Relaxed structures: AlB2N3

In AlB2N3, every N atom was replaced by P, As or Sb. Each began in the structure of AlB2N3, and the atoms and the lattice relaxed within its symmetry.

AlB2As3 (P-6m2), unstable to distortion according to a learned potential, relaxed in PBE+D3(BJ) (Quantum ESPRESSO):
{"group": "P-6m2", "cell": {"a": 3.389, "c": 21.215}, "sites": [["Al", "2g", 0, 0, 0.2272], ["As", "1d", "1/3", "2/3", 0.5], ["As", "1e", "2/3", "1/3", 0], ["As", "2h", "1/3", "2/3", 0.154], ["As", "2i", "2/3", "1/3", 0.3509], ["B", "1a", 0, 0, 0], ["B", "1b", 0, 0, 0.5], ["B", "2g", 0, 0, 0.3275]]}
